Relaxed structures: TaNbO5

A uniaxial stress strained TaNbO5 along [001]. Positive strain is tensile. Indices refer to the conventional cell of the ordered crystal (Pmn21). The atoms and the rest of the lattice relaxed, so that the only stress is the imposed one.

TaNbO5 (Pmn21), relaxed in PBE (VASP):
{"group": "Pmn2_1", "cell": {"a": 3.858, "b": 3.95, "c": 13.064}, "sites": [["Nb", "2a", 0, 0.9424, 0.8555], ["O", "2a", 0, 0.0041, 0.3146], ["O", "2a", 0, 0.0045, 0.6842], ["O", "2a", 0, 0.4866, 0.1474], ["O", "2a", 0, 0.4884, 0.8512], ["O", "2a", 0, 0.9901, 0.9996], ["Ta", "2a", 0, 0.9561, 0.1474]]}

TaNbO5 (Pmn21), +1% uniaxial strain along [001], relaxed in PBE (VASP):
{"group": "Pmn2_1", "cell": {"a": 3.84, "b": 3.943, "c": 13.195}, "sites": [["Nb", "2a", 0, 0.9463, 0.8564], ["O", "2a", 0, 0.0024, 0.314], ["O", "2a", 0, 0.003, 0.6848], ["O", "2a", 0, 0.4885, 0.1465], ["O", "2a", 0, 0.4905, 0.852], ["O", "2a", 0, 0.9908, 0.9997], ["Ta", "2a", 0, 0.9607, 0.1466]]}

TaNbO5 (Pmn21), +2% uniaxial strain along [001], relaxed in PBE (VASP):
{"group": "Pmn2_1", "cell": {"a": 3.821, "b": 3.936, "c": 13.325}, "sites": [["Nb", "2a", 0, 0.95, 0.8573], ["O", "2a", 0, 0.0009, 0.3135], ["O", "2a", 0, 0.0017, 0.6853], ["O", "2a", 0, 0.4902, 0.1455], ["O", "2a", 0, 0.4925, 0.8528], ["O", "2a", 0, 0.9916, 0.9998], ["Ta", "2a", 0, 0.965, 0.1457]]}

TaNbO5 (Pmn21), +3% uniaxial strain along [001], relaxed in PBE (VASP):
{"group": "Pmn2_1", "cell": {"a": 3.802, "b": 3.93, "c": 13.456}, "sites": [["Nb", "2a", 0, 0.9535, 0.8583], ["O", "2a", 0, 0.0005, 0.6856], ["O", "2a", 0, 0.4919, 0.1446], ["O", "2a", 0, 0.4943, 0.8536], ["O", "2a", 0, 0.9925, 0.9998], ["O", "2a", 0, 0.9994, 0.3132], ["Ta", "2a", 0, 0.9691, 0.1449]]}

TaNbO5 (Pmn21), +3% uniaxial strain along [001], other dimensions held, relaxed in PBE (VASP):
{"group": "Pmn2_1", "cell": {"a": 3.858, "b": 3.951, "c": 13.456}, "sites": [["Nb", "2a", 0, 0.9529, 0.8579], ["O", "2a", 0, 0.002, 0.6846], ["O", "2a", 0, 0.4927, 0.1454], ["O", "2a", 0, 0.4971, 0.8529], ["O", "2a", 0, 0.9923, 0.9998], ["O", "2a", 0, 0, 0.3135], ["Ta", "2a", 0, 0.9656, 0.1459]]}
